Relaxed structures: MnCoTe

In MnCoTe, every Te atom was replaced by S or Se. Each began in the structure of MnCoTe, and the atoms and the lattice relaxed within its symmetry.

MnCoTe (F-43m), spin-polarized, relaxed in PBE (GPAW):
{"group": "F-43m", "cell": {"a": 5.854}, "sites": [["Co", "4d", 0.25, 0.25, 0.75], ["Mn", "4a", 0, 0, 0], ["Te", "4b", 0, 0, 0.5]]}

MnCoTe (F-43m), spin-polarized, relaxed in revTPSS (VASP):
{"group": "F-43m", "cell": {"a": 5.775}, "sites": [["Co", "4d", 0.25, 0.25, 0.75], ["Mn", "4a", 0, 0, 0], ["Te", "4b", 0, 0, 0.5]]}

MnCoTe (F-43m), spin-polarized, relaxed in LDA (CP2K):
{"group": "F-43m", "cell": {"a": 5.75}, "sites": [["Co", "4d", 0.25, 0.25, 0.75], ["Mn", "4a", 0, 0, 0], ["Te", "4b", 0, 0, 0.5]]}

MnCoS (F-43m), spin-polarized, relaxed in PBE (GPAW):
{"group": "F-43m", "cell": {"a": 5.446}, "sites": [["Co", "4d", 0.25, 0.25, 0.75], ["Mn", "4a", 0, 0, 0], ["S", "4b", 0, 0, 0.5]]}

MnCoS (F-43m), spin-polarized, relaxed in revTPSS (VASP):
{"group": "F-43m", "cell": {"a": 5.377}, "sites": [["Co", "4d", 0.25, 0.25, 0.75], ["Mn", "4a", 0, 0, 0], ["S", "4b", 0, 0, 0.5]]}

MnCoS (F-43m), spin-polarized, relaxed in LDA (CP2K):
{"group": "F-43m", "cell": {"a": 5.294}, "sites": [["Co", "4d", 0.25, 0.25, 0.75], ["Mn", "4a", 0, 0, 0], ["S", "4b", 0, 0, 0.5]]}

MnCoSe (F-43m), spin-polarized, relaxed in PBEsol (VASP):
{"group": "F-43m", "cell": {"a": 5.53}, "sites": [["Co", "4d", 0.25, 0.25, 0.75], ["Mn", "4a", 0, 0, 0], ["Se", "4b", 0, 0, 0.5]]}

MnCoSe (F-43m), spin-polarized, relaxed in PBE (GPAW):
{"group": "F-43m", "cell": {"a": 5.629}, "sites": [["Co", "4d", 0.25, 0.25, 0.75], ["Mn", "4a", 0, 0, 0], ["Se", "4b", 0, 0, 0.5]]}

MnCoSe (F-43m), spin-polarized, relaxed in LDA (CP2K):
{"group": "F-43m", "cell": {"a": 5.486}, "sites": [["Co", "4d", 0.25, 0.25, 0.75], ["Mn", "4a", 0, 0, 0], ["Se", "4b", 0, 0, 0.5]]}

MnCoSe (F-43m), held on the lattice of MnCoTe, spin-polarized, relaxed in PBEsol (VASP):
{"group": "F-43m", "cell": {"a": 5.769}, "sites": [["Co", "4d", 0.25, 0.25, 0.75], ["Mn", "4a", 0, 0, 0], ["Se", "4b", 0, 0, 0.5]]}

MnCoSe (F-43m), held on the lattice of MnCoTe, spin-polarized, relaxed in PBE (GPAW):
{"group": "F-43m", "cell": {"a": 5.854}, "sites": [["Co", "4d", 0.25, 0.25, 0.75], ["Mn", "4a", 0, 0, 0], ["Se", "4b", 0, 0, 0.5]]}

MnCoSe (F-43m), held on the lattice of MnCoTe, spin-polarized, relaxed in LDA (CP2K):
{"group": "F-43m", "cell": {"a": 5.75}, "sites": [["Co", "4d", 0.25, 0.25, 0.75], ["Mn", "4a", 0, 0, 0], ["Se", "4b", 0, 0, 0.5]]}
